Crystal record: Hg3ZnS2Te2 (Cm)

Hg3ZnS2Te2 was derived from Hg3ZnSe2Te2 (Cm; itself made from HgTe by substitution) by replacing Se by S.

Structure relaxed by PBEsol in a DFT program. Relaxed separately: the machine-learned potential PET-OMAD-S and r2SCAN.

Computing times, on virtual CPUs of a shared Intel Xeon (Granite Rapids) server
Method | k-points | One run
PBEsol | 6×6×3 | 2.4 min on 1 CPU
r2SCAN | 6×6×3 | 85 s on 1 CPU
PET-OMAD-S | n/a | under 1 s on 1 CPU
One run is the wall time to compute the 8-atom cell from scratch, at fixed geometry with those k-points, plus any analysis of its bands, orbitals and charges, which differs between methods.

The formation energy's elemental references include the S8 molecule.

Property | Method and value
Formation energy (eV/atom) | PBEsol gives −0.236, PET-OMAD-S gives −0.230
Volume per atom (Å³) | PBEsol gives 27.90, PET-OMAD-S gives 27.93, r2SCAN gives 28.65
Bulk modulus (GPa) | PBEsol gives 51, PET-OMAD-S gives 50
Shear modulus (GPa) | PBEsol gives 17, PET-OMAD-S gives 15
Debye temperature from elasticity (K) | PBEsol gives 166, PET-OMAD-S gives 158

It has no band gap in PBEsol.

At 0 K, PBEsol finds no imaginary vibration at the zone centre, though PET-OMAD-S finds a vibration that is very soft or unstable.

The crystal is monoclinic (Cm). Its primitive cell in extended XYZ format, in Å:
8
Lattice="7.1707 -2.1318 -0.022 7.1707 2.1318 -0.022 -1.3263 0 7.3056" pbc="T T T"
Zn 2.425 0 5.243
S 9.181 0 4.141
S 13.108 0 2.355
Te 2.635 0 0.344
Te 4.979 0 5.797
Hg 14.194 0 0.094
Hg 6.7 0 3.608
Hg 10.59 0 1.954

Zn has 2 S at 2.43 and 2 Te at 2.61 to 2.65 Å.